Relaxed structures from a DFT study of interstitial Ru in ZnSe (F-43m)

They can include metastable forms and reference structures, such as a clean host or a free molecule. Learned potentials proposed many of the starting structures, and made any amorphous part.

A periodic cell (RuSe27Zn27, charge +2), relaxed in r2SCAN:
55
Lattice="-8.4998 0 8.4998 0 8.4998 8.4998 -8.4998 8.4998 0" pbc="T T T"
Zn -5.706 5.705 0.008
Zn -2.798 0.015 2.8
Zn -5.66 2.843 2.844
Zn 0 2.811 2.812
Zn -8.494 5.704 2.8
Zn -2.84 5.661 2.843
Se -4.25 4.244 4.252
Se -7.075 7.071 4.251
Se -9.919 9.916 4.258
Zn -8.502 8.495 5.622
Zn -5.698 0.01 5.701
Zn -8.501 2.812 5.689
Zn -2.843 2.845 5.66
Zn -5.659 5.661 5.661
Zn -0.008 5.705 5.707
Zn -11.207 5.798 5.792
Zn -5.806 11.201 5.805
Se -7.075 4.24 7.078
Se -9.854 7.123 7.149
Se -4.247 7.072 7.077
Se -7.139 9.838 7.147
Se -12.745 9.915 7.082
Se -9.919 12.741 7.083
Zn -8.502 0.013 8.5
Zn -11.313 2.814 8.498
Zn -5.69 2.811 8.502
Zn -8.499 5.605 8.503
Zn -2.798 5.705 8.494
Zn -11.383 8.494 8.5
Zn -5.615 8.495 8.504
Zn -8.499 11.373 8.501
Se -9.923 4.241 9.927
Se -12.753 7.069 9.928
Se -7.141 7.123 9.859
Se -9.855 9.838 9.86
Se -15.589 9.911 9.913
Se -4.253 9.916 9.924
Se -7.079 12.742 9.924
Se -9.906 15.591 9.909
Se -12.733 12.741 9.996
Zn -5.79 5.801 11.216
Zn -11.197 11.203 11.194
Zn -14.196 8.505 11.307
Zn -8.497 8.494 11.384
Se -7.078 9.914 12.75
Se -9.994 12.742 12.736
Se -9.922 7.07 12.756
Se -12.751 9.993 12.751
Se -15.506 12.74 12.77
Ru -12.752 12.754 12.751
Se -12.744 15.507 12.754
Zn -11.308 8.509 14.193
Se -12.765 12.742 15.508
Se -9.912 9.913 15.59
Se -15.593 15.593 15.596

A periodic cell (RuSe27Zn27, charge +4), relaxed in r2SCAN with forces of up to 0.18 eV/Å left:
55
Lattice="-8.4998 0 8.4998 0 8.4998 8.4998 -8.4998 8.4998 0" pbc="T T T"
Zn -0.181 0.182 0.149
Zn -5.665 5.672 0.236
Zn -2.586 2.575 0.251
Zn -2.689 0.181 2.66
Zn -0.173 2.7 2.667
Zn -5.651 2.871 2.888
Zn -8.45 5.648 2.887
Zn -2.877 5.645 2.888
Zn -5.661 8.449 2.888
Se -4.235 4.224 4.286
Se -7.062 7.05 4.277
Se -9.895 9.896 4.303
Zn -5.654 0.288 5.687
Zn -2.839 2.848 5.686
Zn -8.448 2.869 5.683
Zn -5.658 5.644 5.679
Zn -11.099 5.671 5.672
Zn -0.269 5.675 5.687
Zn -8.449 8.449 5.681
Zn -2.879 8.435 5.676
Zn -5.674 11.104 5.661
Se -7.052 4.223 7.1
Se -4.241 7.035 7.094
Se -9.872 7.089 7.132
Se -12.689 9.916 7.149
Se -7.089 9.868 7.123
Se -9.91 12.698 7.137
Zn -5.656 2.847 8.498
Zn -8.448 5.645 8.461
Zn -2.846 5.652 8.491
Zn -5.657 8.436 8.457
Zn -11.293 8.479 8.546
Zn -8.469 11.305 8.534
Se -9.936 4.298 9.901
Se -7.117 7.099 9.903
Se -15.54 9.896 9.943
Se -9.914 9.922 9.923
Se -4.313 9.917 9.898
Se -12.701 12.698 9.925
Se -9.902 15.526 9.937
Se -12.708 7.089 9.966
Se -7.085 12.705 9.961
Zn -5.654 5.668 11.074
Zn -8.521 8.522 11.312
Zn -11.305 11.305 11.366
Se -9.933 7.1 12.715
Se -12.716 9.867 12.745
Se -7.109 9.922 12.725
Se -9.875 12.704 12.75
Se -15.558 12.672 12.782
Se -12.655 15.57 12.773
Ru -14.502 14.518 13.835
Se -13.114 13.108 15.222
Se -9.939 9.916 15.521
Se -15.567 15.569 15.681

A periodic cell (RuSe27Zn27, net moment 2 μB), relaxed in r2SCAN:
55
Lattice="-8.4998 0 8.4998 0 8.4998 8.4998 -8.4998 8.4998 0" pbc="T T T"
Zn -2.829 2.825 0.009
Zn -5.68 5.676 0.007
Zn -2.821 0.013 2.824
Zn -5.668 2.84 2.834
Zn -0.009 2.822 2.829
Zn -8.495 5.676 2.823
Zn -2.835 5.67 2.835
Zn -5.675 8.495 2.827
Se -4.249 4.245 4.253
Se -7.081 7.074 4.252
Se -9.917 9.912 4.258
Zn -8.501 8.497 5.645
Zn -5.678 0.013 5.681
Zn -8.492 2.824 5.673
Zn -2.834 2.839 5.668
Zn -11.277 5.74 5.724
Zn -5.667 5.67 5.668
Zn -2.825 8.494 5.676
Zn -5.734 11.278 5.732
Zn -8.506 14.174 5.683
Se -7.076 4.24 7.081
Se -9.889 7.097 7.115
Se -4.247 7.071 7.084
Se -12.745 9.913 7.083
Se -7.105 9.879 7.111
Se -9.915 12.738 7.087
Zn -8.502 0.009 8.5
Zn -5.672 2.822 8.495
Zn -8.499 5.633 8.501
Zn -11.36 8.498 8.501
Zn -5.639 8.497 8.502
Zn -8.5 11.351 8.502
Zn -11.319 14.174 8.497
Se -9.92 4.242 9.924
Se -12.75 7.073 9.92
Se -7.11 7.098 9.893
Se -15.584 9.909 9.918
Se -9.892 9.879 9.896
Se -4.253 9.912 9.923
Se -12.749 12.748 9.868
Se -7.084 12.741 9.918
Se -9.91 15.583 9.914
Zn -5.725 5.736 11.278
Zn -11.269 11.277 11.27
Zn -8.499 8.498 11.362
Se -7.078 9.912 12.749
Se -9.917 7.071 12.754
Se -12.75 9.862 12.753
Se -15.636 12.748 12.752
Se -9.864 12.748 12.753
Ru -12.751 12.764 12.75
Se -12.75 15.64 12.751
Se -9.915 9.911 15.586
Se -12.749 12.749 15.636
Se -15.588 15.583 15.591

A periodic cell (RuSe27Zn27, charge -2), relaxed in r2SCAN with forces of up to 0.14 eV/Å left:
55
Lattice="-8.4998 0 8.4998 0 8.4998 8.4998 -8.4998 8.4998 0" pbc="T T T"
Zn -2.709 0.043 2.719
Se -4.2 4.207 4.206
Se -7.057 7 4.199
Se -9.839 9.882 4.226
Zn -5.627 0.071 5.621
Zn -5.632 5.622 5.637
Zn -8.476 8.405 5.634
Zn -11.282 11.307 5.64
Zn -5.814 11.17 5.799
Se -9.888 7.045 7.04
Se -7.056 4.207 7.059
Se -4.198 7.008 7.065
Se -12.688 9.898 7.075
Se -9.845 12.693 7.057
Se -7.149 9.757 7.155
Zn -14.126 5.655 8.504
Zn -8.476 5.65 8.488
Zn -5.626 8.413 8.489
Zn -11.21 8.508 8.514
Zn -14.096 11.341 8.482
Zn -11.274 14.094 8.461
Zn -8.556 11.2 8.557
Se -4.208 9.889 9.85
Se -7.051 12.694 9.847
Se -9.84 15.547 9.841
Se -9.867 4.168 9.884
Se -7.029 7.043 9.901
Se -12.7 7.074 9.906
Se -15.51 9.849 9.854
Se -12.66 12.704 9.856
Se -9.991 9.943 9.992
Zn -8.511 8.509 11.209
Zn -11.272 5.639 11.275
Zn -14.116 8.436 11.309
Zn -16.928 11.231 11.267
Zn -5.635 11.31 11.283
Zn -8.46 14.093 11.269
Zn -14.002 14.183 11.303
Zn -12.303 12.101 12.302
Se -15.816 12.928 12.488
Se -9.905 7.081 12.703
Se -7.076 9.908 12.691
Se -9.86 12.721 12.665
Se -12.679 15.808 12.662
Se -12.833 9.746 12.824
Ru -13.76 13.4 13.768
Zn -11.302 14.205 14.007
Zn -8.51 5.658 14.127
Zn -11.315 8.446 14.115
Zn -8.49 11.351 14.093
Se -9.856 9.857 15.512
Se -15.51 15.549 15.511
Se -12.482 12.928 15.817
Zn -11.256 11.243 16.939
Zn -16.924 16.966 16.918

A periodic cell (RuSe27Zn27, charge -1, net moment 1 μB), relaxed in r2SCAN with forces of up to 0.15 eV/Å left:
55
Lattice="-8.4998 0 8.4998 0 8.4998 8.4998 -8.4998 8.4998 0" pbc="T T T"
Zn -2.738 0.029 2.737
Se -4.201 4.206 4.209
Se -7.055 7.006 4.204
Se -9.851 9.876 4.226
Zn -5.635 0.07 5.632
Zn -5.629 5.62 5.632
Zn -11.204 5.686 5.552
Zn -8.462 8.417 5.627
Zn -11.285 11.313 5.643
Zn -5.79 11.128 5.763
Se -7.048 4.203 7.054
Se -4.202 7.009 7.061
Se -9.872 7.071 7.061
Se -7.145 9.784 7.147
Se -12.687 9.895 7.069
Se -9.849 12.697 7.058
Zn -11.218 2.733 8.485
Zn -14.133 5.664 8.521
Zn -8.453 5.652 8.463
Zn -5.623 8.423 8.468
Zn -11.214 8.533 8.526
Zn -14.104 11.325 8.473
Zn -11.27 14.107 8.46
Zn -8.562 11.213 8.56
Se -7.055 12.695 9.849
Se -9.869 4.212 9.881
Se -12.696 7.079 9.9
Se -7.049 7.071 9.883
Se -15.518 9.853 9.861
Se -4.219 9.885 9.856
Se -12.662 12.694 9.852
Se -9.856 15.547 9.859
Se -9.995 9.964 9.999
Zn -5.546 5.67 11.207
Zn -8.523 8.533 11.214
Zn -16.98 11.224 11.225
Zn -11.292 5.653 11.295
Zn -14.126 8.438 11.307
Zn -5.639 11.318 11.288
Zn -8.457 14.106 11.267
Zn -12.259 12.106 12.265
Se -15.791 12.889 12.5
Se -9.9 7.084 12.701
Se -7.067 9.901 12.689
Se -9.849 12.707 12.671
Se -12.697 15.72 12.694
Se -12.814 9.765 12.81
Ru -13.758 13.407 13.77
Zn -8.524 5.666 14.132
Zn -11.311 8.444 14.127
Zn -8.473 11.33 14.105
Se -9.861 9.859 15.519
Se -15.525 15.551 15.526
Se -12.496 12.888 15.792
Zn -16.942 16.966 16.937

A periodic cell (RuSe27Zn27, charge +1, net moment 1 μB), relaxed in r2SCAN:
55
Lattice="-8.4998 0 8.4998 0 8.4998 8.4998 -8.4998 8.4998 0" pbc="T T T"
Zn -2.794 0.141 2.796
Zn -5.68 2.875 2.828
Zn -2.818 5.636 2.828
Zn -5.7 8.378 2.8
Se -4.249 4.247 4.252
Se -7.123 7.015 4.257
Se -9.875 9.974 4.266
Zn -8.504 8.494 5.628
Zn -5.706 0.141 5.706
Zn -2.822 2.875 5.675
Zn -5.683 5.636 5.675
Zn -11.318 5.893 5.693
Zn -2.798 8.376 5.705
Zn -5.701 11.111 5.71
Se -7.099 4.218 7.095
Se -4.26 7.012 7.121
Se -9.883 7.114 7.121
Se -7.116 9.848 7.122
Se -12.732 9.973 7.121
Se -9.896 12.761 7.103
Zn -8.501 0.017 8.501
Zn -8.5 5.631 8.501
Zn -11.375 8.495 8.498
Zn -5.625 8.493 8.506
Zn -8.499 11.348 8.502
Zn -14.185 11.338 8.556
Zn -11.301 14.172 8.552
Se -9.899 4.219 9.909
Se -12.737 7.013 9.885
Se -7.114 7.112 9.887
Se -9.88 9.849 9.885
Se -15.563 9.873 9.934
Se -4.267 9.975 9.884
Se -7.103 12.763 9.904
Se -9.93 15.629 9.926
Se -12.73 12.738 10.017
Zn -5.681 5.886 11.31
Zn -11.301 11.109 11.293
Zn -16.932 11.338 11.318
Zn -8.563 14.174 11.299
Zn -8.496 8.493 11.376
Se -9.873 7.012 12.749
Se -7.124 9.975 12.739
Se -10.029 12.743 12.731
Se -12.749 9.72 12.755
Se -15.471 12.737 12.773
Ru -12.75 12.756 12.751
Se -12.75 15.784 12.751
Zn -8.572 11.342 14.182
Zn -16.936 14.171 14.205
Se -12.767 12.743 15.487
Se -9.935 9.875 15.57
Se -15.568 15.629 15.578
Zn -11.317 11.34 16.945
Zn -14.199 14.173 16.952

A periodic cell (RuSe27Zn27, charge +3, net moment 1 μB), relaxed in r2SCAN with forces of up to 0.10 eV/Å left:
55
Lattice="-8.4998 0 8.4998 0 8.4998 8.4998 -8.4998 8.4998 0" pbc="T T T"
Zn -2.803 2.809 0.007
Zn -5.715 5.717 0.015
Zn -2.796 0.022 2.796
Zn -0.011 2.804 2.804
Zn -5.656 2.851 2.846
Zn -8.486 5.716 2.788
Zn -2.842 5.667 2.844
Se -4.249 4.248 4.252
Se -7.073 7.076 4.253
Se -9.924 9.918 4.262
Zn -8.518 8.492 5.613
Zn -5.707 0.023 5.707
Zn -8.491 2.807 5.7
Zn -2.846 2.85 5.657
Zn -5.657 5.666 5.66
Zn -0.016 5.715 5.716
Zn -11.22 5.809 5.773
Zn -5.85 11.22 5.846
Se -7.071 4.247 7.077
Se -9.86 7.109 7.145
Se -4.248 7.077 7.075
Se -12.74 9.918 7.079
Se -9.92 12.737 7.082
Se -7.154 9.812 7.161
Zn -8.499 0.003 8.501
Zn -5.699 2.803 8.492
Zn -8.5 5.602 8.502
Zn -2.785 5.717 8.486
Zn -11.391 8.492 8.485
Zn -5.608 8.491 8.521
Zn -8.5 11.387 8.502
Se -9.844 9.813 9.848
Se -9.926 4.246 9.93
Se -12.75 7.075 9.93
Se -7.139 7.11 9.862
Se -15.597 9.914 9.906
Se -4.257 9.921 9.926
Se -7.078 12.739 9.923
Se -9.907 15.593 9.912
Se -12.732 12.726 10
Zn -5.775 5.805 11.228
Zn -11.152 11.223 11.154
Zn -14.212 8.514 11.291
Zn -8.482 8.492 11.392
Se -7.076 9.919 12.744
Se -9.994 12.727 12.738
Se -9.926 7.078 12.754
Se -12.751 10.027 12.751
Se -15.503 12.726 12.769
Ru -12.75 12.667 12.753
Se -12.749 15.509 12.755
Zn -11.292 8.522 14.209
Se -12.765 12.73 15.501
Se -9.902 9.915 15.6
Se -15.59 15.592 15.592

A periodic cell (RuSe64Zn64, charge +2), relaxed in r2SCAN:
129
Lattice="-11.333 0 11.333 0 11.333 11.333 -11.333 11.333 0" pbc="T T T"
Zn -0.022 0.032 0.021
Zn -2.817 2.824 0.018
Zn -2.813 0.032 2.812
Zn -5.657 2.847 2.836
Zn -0.019 2.824 2.815
Zn -8.496 5.677 2.847
Zn -2.838 5.662 2.838
Zn -11.331 8.517 2.837
Zn -5.672 8.5 2.847
Zn -8.512 11.336 2.839
Se -4.255 4.258 4.256
Se -7.084 7.085 4.254
Se -9.912 9.913 4.256
Se -12.748 12.756 4.256
Zn -5.633 0.012 5.633
Zn -14.166 8.541 5.633
Zn -2.836 2.847 5.657
Zn -8.495 2.854 5.672
Zn -11.321 5.677 5.671
Zn -5.671 5.676 5.671
Zn -8.496 8.501 5.671
Zn -2.847 8.5 5.673
Zn -11.328 11.335 5.655
Zn -5.672 11.327 5.672
Se -7.083 4.257 7.084
Se -9.913 7.085 7.083
Se -4.253 7.086 7.084
Se -12.754 9.907 7.081
Se -7.083 9.916 7.084
Se -15.594 12.749 7.083
Se -9.903 12.759 7.08
Se -12.742 15.601 7.083
Zn -8.532 0.008 8.533
Zn -11.331 2.846 8.509
Zn -5.672 2.854 8.496
Zn -14.173 5.648 8.526
Zn -8.496 5.676 8.496
Zn -2.847 5.677 8.496
Zn -11.32 8.499 8.495
Zn -5.671 8.501 8.496
Zn -8.495 11.327 8.495
Zn -2.84 11.336 8.511
Zn -14.135 11.369 8.473
Zn -11.366 14.139 8.472
Zn -16.861 8.649 8.637
Zn -8.647 16.865 8.646
Se -9.91 4.258 9.911
Se -12.754 7.083 9.903
Se -7.083 7.086 9.914
Se -9.911 9.914 9.911
Se -4.255 9.913 9.912
Se -18.417 12.749 9.905
Se -12.75 12.751 9.924
Se -7.079 12.759 9.903
Se -15.587 15.591 9.914
Se -12.744 18.422 9.905
Se -15.505 9.992 9.996
Se -9.995 15.503 9.997
Zn -8.509 2.846 11.331
Zn -16.974 5.649 11.327
Zn -11.329 5.662 11.328
Zn -5.671 5.677 11.321
Zn -19.868 8.541 11.335
Zn -8.495 8.5 11.32
Zn -2.837 8.517 11.33
Zn -11.324 11.328 11.325
Zn -5.656 11.336 11.327
Zn -14.175 14.178 11.326
Zn -14.134 8.473 11.366
Zn -17.028 11.368 11.365
Zn -8.471 14.139 11.367
Zn -11.366 17.031 11.366
Se -12.75 4.259 12.75
Se -15.597 7.083 12.746
Se -18.42 9.907 12.747
Se -4.256 12.756 12.748
Se -7.081 15.602 12.743
Se -9.904 18.422 12.745
Se -9.903 7.083 12.755
Se -12.749 9.924 12.751
Se -7.08 9.907 12.754
Se -21.244 12.756 12.752
Se -15.576 12.75 12.751
Se -9.923 12.751 12.751
Se -18.418 15.601 12.758
Se -12.75 15.577 12.751
Se -15.595 18.422 12.757
Se -12.75 21.251 12.75
Zn -11.365 8.474 14.135
Zn -8.471 11.369 14.136
Zn -17.029 14.138 14.134
Zn -14.135 17.031 14.135
Zn -8.527 5.648 14.172
Zn -5.633 8.542 14.165
Zn -14.175 11.328 14.176
Zn -11.325 14.179 14.175
Se -9.993 9.992 15.507
Se -15.504 15.503 15.505
Se -12.745 7.084 15.598
Se -15.589 9.914 15.59
Se -7.081 12.75 15.595
Se -18.421 12.759 15.598
Se -12.749 12.751 15.577
Se -21.263 15.578 15.571
Se -9.913 15.591 15.588
Se -12.756 18.422 15.596
Se -15.568 21.271 15.569
Se -18.408 18.421 15.679
Zn -8.637 8.65 16.865
Zn -16.854 16.866 16.852
Zn -11.328 5.649 16.973
Zn -11.364 11.369 17.029
Zn -14.134 14.138 17.029
Zn -19.864 14.177 16.971
Se -12.746 9.907 18.42
Se -9.904 12.748 18.419
Se -15.598 12.759 18.421
Se -12.757 15.601 18.419
Se -18.418 15.686 18.416
Se -21.154 18.42 18.426
Ru -18.417 18.424 18.416
Se -15.678 18.421 18.409
Se -18.414 21.163 18.417
Zn -11.335 8.541 19.869
Zn -16.973 14.18 19.86
Se -12.752 12.756 21.244
Se -18.424 18.422 21.155
Se -15.572 15.578 21.261
Se -21.264 21.272 21.265

A periodic cell (RuSe64Zn64, net moment 2 μB), relaxed in r2SCAN:
129
Lattice="-11.333 0 11.333 0 11.333 11.333 -11.333 11.333 0" pbc="T T T"
Zn -0.002 0.003 0.001
Zn -2.833 2.834 0
Zn -5.66 5.659 0.004
Zn -8.509 8.508 0.005
Zn -2.832 0.003 2.832
Zn -5.666 2.835 2.833
Zn -0.001 2.834 2.833
Zn -8.5 5.668 2.832
Zn -2.834 5.666 2.834
Zn -11.333 8.501 2.833
Zn -5.667 8.5 2.832
Zn -8.5 11.334 2.834
Se -4.249 4.248 4.25
Se -7.083 7.081 4.249
Se -9.916 9.915 4.25
Se -12.749 12.749 4.25
Zn -5.656 0.01 5.657
Zn -8.499 2.833 5.667
Zn -2.833 2.835 5.666
Zn -11.334 5.667 5.667
Zn -5.666 5.667 5.666
Zn -0.005 5.658 5.66
Zn -14.16 8.508 5.658
Zn -8.5 8.501 5.666
Zn -2.832 8.5 5.668
Zn -11.333 11.334 5.666
Zn -5.667 11.334 5.667
Zn -8.506 14.162 5.66
Se -7.083 4.247 7.084
Se -9.917 7.081 7.083
Se -4.248 7.081 7.084
Se -12.745 9.915 7.081
Se -7.083 9.915 7.084
Se -9.916 12.744 7.081
Se -15.58 12.752 7.082
Se -12.752 15.579 7.082
Zn -8.509 0.01 8.51
Zn -11.333 2.835 8.5
Zn -5.667 2.833 8.5
Zn -14.161 5.659 8.507
Zn -8.5 5.667 8.5
Zn -2.832 5.667 8.5
Zn -11.334 8.5 8.499
Zn -5.666 8.501 8.5
Zn -0.006 8.508 8.51
Zn -14.156 11.343 8.487
Zn -8.499 11.334 8.5
Zn -2.834 11.333 8.501
Zn -11.342 14.156 8.487
Zn -5.66 14.162 8.507
Zn -16.938 8.572 8.56
Zn -8.566 16.94 8.564
Se -9.916 4.248 9.917
Se -12.745 7.078 9.917
Se -7.082 7.081 9.918
Se -15.553 9.943 9.947
Se -9.913 9.911 9.915
Se -4.249 9.915 9.918
Se -12.749 12.746 9.919
Se -7.08 12.744 9.918
Se -18.418 12.752 9.919
Se -15.584 15.582 9.915
Se -9.944 15.55 9.946
Se -12.753 18.416 9.919
Zn -8.5 2.835 11.334
Zn -11.332 5.666 11.333
Zn -5.666 5.667 11.334
Zn -14.157 8.485 11.342
Zn -8.498 8.499 11.335
Zn -2.833 8.5 11.333
Zn -17.013 11.343 11.343
Zn -11.329 11.328 11.33
Zn -5.666 11.333 11.333
Zn -14.169 14.168 11.33
Zn -8.486 14.156 11.343
Zn -11.342 17.011 11.343
Se -12.749 4.249 12.75
Se -9.916 7.078 12.747
Se -7.079 9.915 12.747
Se -9.918 12.746 12.75
Se -4.25 12.749 12.749
Se -18.417 15.58 12.747
Se -15.58 18.416 12.747
Se -15.582 7.078 12.753
Se -18.419 9.915 12.754
Se -12.749 9.914 12.75
Se -21.249 12.749 12.75
Se -15.58 12.746 12.751
Se -12.749 15.577 12.75
Se -7.08 15.58 12.753
Se -9.918 18.416 12.753
Se -12.749 21.248 12.75
Zn -8.506 5.658 14.162
Zn -11.342 8.485 14.157
Zn -5.657 8.508 14.161
Zn -14.169 11.328 14.17
Zn -8.486 11.343 14.157
Zn -17.012 14.156 14.158
Zn -11.33 14.168 14.17
Zn -14.156 17.011 14.158
Se -18.416 18.416 15.539
Se -12.753 7.078 15.583
Se -15.585 9.911 15.586
Se -9.946 9.943 15.554
Se -18.418 12.744 15.583
Se -12.749 12.746 15.582
Se -7.08 12.753 15.581
Se -21.251 15.579 15.582
Se -15.554 15.551 15.556
Se -9.914 15.582 15.585
Se -12.746 18.416 15.582
Se -15.58 21.251 15.581
Zn -8.561 8.57 16.938
Zn -16.935 16.941 16.935
Zn -11.343 11.343 17.014
Zn -14.157 14.156 17.013
Se -12.753 9.915 18.42
Se -15.582 12.744 18.42
Se -9.918 12.752 18.419
Se -18.416 15.539 18.417
Se -12.746 15.58 18.419
Se -21.294 18.416 18.417
Ru -18.417 18.425 18.416
Se -15.538 18.417 18.416
Se -18.416 21.299 18.416
Se -12.75 12.749 21.25
Se -15.581 15.579 21.251
Se -18.417 18.416 21.293
Se -21.252 21.251 21.252

A periodic cell (RuSe64Zn64, charge -1, net moment 1 μB), relaxed in r2SCAN:
129
Lattice="-11.333 0 11.333 0 11.333 11.333 -11.333 11.333 0" pbc="T T T"
Zn -5.589 5.583 0.033
Zn -8.512 8.525 0.057
Zn -5.666 2.841 2.825
Zn -5.675 8.506 2.833
Zn -8.507 11.354 2.858
Se -4.25 4.251 4.247
Se -7.089 7.077 4.249
Se -9.928 9.905 4.247
Se -12.75 12.747 4.247
Zn -5.624 0.063 5.62
Zn -0.035 5.58 5.587
Zn -8.507 2.848 5.665
Zn -2.829 2.84 5.662
Zn -5.668 5.669 5.665
Zn -8.511 8.495 5.667
Zn -2.836 8.506 5.671
Zn -11.352 11.309 5.665
Zn -5.676 11.332 5.672
Zn -8.508 14.11 5.664
Se -7.086 4.255 7.085
Se -9.925 7.079 7.086
Se -4.251 7.078 7.086
Se -12.764 9.907 7.084
Se -7.091 9.901 7.088
Se -9.944 12.707 7.088
Se -15.57 12.773 7.087
Se -12.752 15.569 7.091
Zn -16.907 8.541 8.432
Zn -8.518 0.083 8.511
Zn -5.667 2.846 8.505
Zn -11.356 2.863 8.497
Zn -8.506 5.673 8.504
Zn -11.349 8.495 8.503
Zn -5.671 8.495 8.507
Zn -0.063 8.526 8.505
Zn -14.167 11.337 8.502
Zn -8.512 11.312 8.508
Zn -2.864 11.356 8.502
Zn -11.369 14.108 8.498
Zn -5.669 14.112 8.504
Zn -14.169 16.998 8.507
Zn -8.632 16.788 8.618
Se -9.925 4.259 9.922
Se -12.763 7.08 9.922
Se -7.088 7.079 9.924
Se -9.93 9.9 9.928
Se -4.252 9.906 9.924
Se -15.576 9.96 9.927
Se -12.772 12.732 9.939
Se -7.091 12.709 9.94
Se -18.415 12.783 9.94
Se -15.585 15.584 9.925
Se -12.76 18.409 9.929
Se -10.025 15.468 10.02
Zn -14.155 2.826 11.333
Zn -11.338 5.682 11.337
Zn -14.183 8.508 11.327
Zn -8.505 8.496 11.346
Zn -11.347 11.32 11.346
Zn -5.67 11.31 11.347
Zn -14.175 19.818 11.345
Zn -8.5 2.861 11.351
Zn -17.009 11.349 11.351
Zn -8.502 14.111 11.364
Zn -14.183 14.162 11.357
Zn -17.005 17.002 11.354
Zn -11.385 16.988 11.379
Se -21.252 12.746 12.742
Se -4.251 12.748 12.746
Se -7.094 15.571 12.748
Se -12.748 21.246 12.744
Se -12.753 4.252 12.75
Se -15.576 7.08 12.766
Se -9.924 7.08 12.762
Se -12.761 9.904 12.761
Se -7.087 9.908 12.762
Se -18.425 9.954 12.791
Se -9.94 12.732 12.771
Se -15.597 12.752 12.77
Se -18.405 15.573 12.764
Se -12.789 15.575 12.786
Se -15.57 18.4 12.758
Se -9.934 18.407 12.755
Zn -11.337 2.824 14.149
Zn -14.167 5.677 14.166
Zn -11.328 8.508 14.183
Zn -14.172 11.338 14.17
Zn -8.505 11.338 14.166
Zn -2.828 11.336 14.156
Zn -16.929 14.227 14.239
Zn -11.36 14.163 14.179
Zn -19.816 17.004 14.168
Zn -8.51 16.999 14.165
Zn -16.985 19.82 14.162
Zn -11.35 19.818 14.169
Zn -14.257 16.916 14.253
Se -18.388 18.403 15.543
Se -12.766 7.08 15.576
Se -15.589 9.909 15.586
Se -9.928 9.959 15.576
Se -18.407 12.742 15.578
Se -12.772 12.753 15.594
Se -7.088 12.775 15.567
Se -21.233 15.544 15.561
Se -9.927 15.585 15.582
Se -12.761 18.4 15.566
Se -15.575 21.257 15.571
Se -15.71 15.679 15.706
Zn -8.435 8.535 16.905
Zn -14.243 14.227 16.925
Zn -11.354 11.35 17.005
Zn -11.357 17.003 17.002
Zn -14.164 19.821 16.979
Zn -17.957 17.795 17.958
Se -21.494 18.577 18.215
Se -12.796 9.956 18.421
Se -15.583 12.743 18.402
Se -9.944 12.785 18.412
Se -12.767 15.575 18.402
Se -15.544 18.408 18.386
Se -18.416 21.411 18.41
Se -18.492 15.434 18.486
Ru -19.46 19.082 19.465
Zn -14.171 17.006 19.812
Se -12.747 12.747 21.249
Se -15.565 15.546 21.229
Se -21.242 21.25 21.237
Se -18.215 18.579 21.494
Zn -11.332 11.33 22.659
